Relaxed structures: ZnTe

The crystal structure of ZnTe was changed from zinc blende to wurtzite or rocksalt. The composition was held, and the atoms and the lattice relaxed within each structure's symmetry.

ZnTe (Fm-3m), unstable to distortion according to a learned potential, relaxed in PBEsol (VASP):
{"group": "Fm-3m", "cell": {"a": 5.658}, "sites": [["Te", "4b", 0, 0, 0.5], ["Zn", "4a", 0, 0, 0]]}
